Tetragonal Ca2Pt4AgSb3 from first principles

This crystal was derived from Ca2Pd4AgSb3 (P-4m2) by replacing Pd by Pt.

The geometry is from r2SCAN (our DFT code, 500 eV cutoff) under symmetry constraints. Single-point runs followed with the hybrid HISS+SOC (our DFT code). Values from PBEsol (our DFT code) and the machine-learned potential PET-OMat-S follow a separate relaxation.

Computing times, on virtual CPUs of a shared AMD EPYC server
Method | k-points | One run
r2SCAN (our DFT code) | 7×7×3 | 70 s on 1 CPU
r2SCAN (VASP) | 7×7×3 | not given
PBEsol (our DFT code) | 7×7×3 | 44 s on 1 CPU
r2SCAN+rVV10 (VASP) | 7×7×3 | not given
MS1 (VASP) | 7×7×3 | not given
HSE06 (our DFT code) | 7×7×3 | 65 s on 6 CPUs
HISS+SOC (our DFT code) | 7×7×3 | 3.8 min on 16 CPUs
PET-OMat-S | n/a | under 1 s on 1 CPU
One run is the wall time to compute the 10-atom cell from scratch, at fixed geometry with those k-points, plus any analysis of its bands, orbitals and charges, which differs between methods.

A machine-learned potential finds that this structure, once disturbed, distorts and gains at least 25 meV per atom. HISS+SOC tends to make a metal's bands too wide and its moments too large, so a GGA is often nearer to measurement. HISS is a doubly range-separated hybrid on PBE, with exact exchange only at middle range. The density of states is a broadened average over interpolated bands, and can be 20% or more from the value at the Fermi level itself.

Formation energy (eV/atom): r2SCAN gives −0.721, PBEsol gives −0.632, PET-OMat-S gives −0.643
Volume per atom (Å³): r2SCAN gives 21.97, PBEsol gives 21.55, PET-OMat-S gives 22.40
Density of states at E_F (states/eV per atom): r2SCAN gives 0.38, PBEsol gives 0.42, HISS+SOC gives 0.30
Highest phonon at Γ (cm⁻¹): PBEsol gives 227, PET-OMat-S gives 212

It has no band gap in r2SCAN. It has none in HSE06 or HISS+SOC either.

At 0 K, PBEsol finds it unstable, with imaginary vibration at the zone centre (down to 50i cm⁻¹).

The crystal is tetragonal (P-4m2). Its primitive cell in fractional coordinates:
a, b, c = 4.559, 4.559, 10.573 Å; α, β, γ = 90°, 90°, 90°
Ca 0 0.5 0.2503
Ca 0.5 0 0.7497
Pt 0 0 0
Pt 0.5 0.5 0
Pt 0 0.5 0.6319
Pt 0.5 0 0.3681
Ag 0.5 0.5 0.5
Sb 0 0 0.5
Sb 0 0.5 0.8711
Sb 0.5 0 0.1289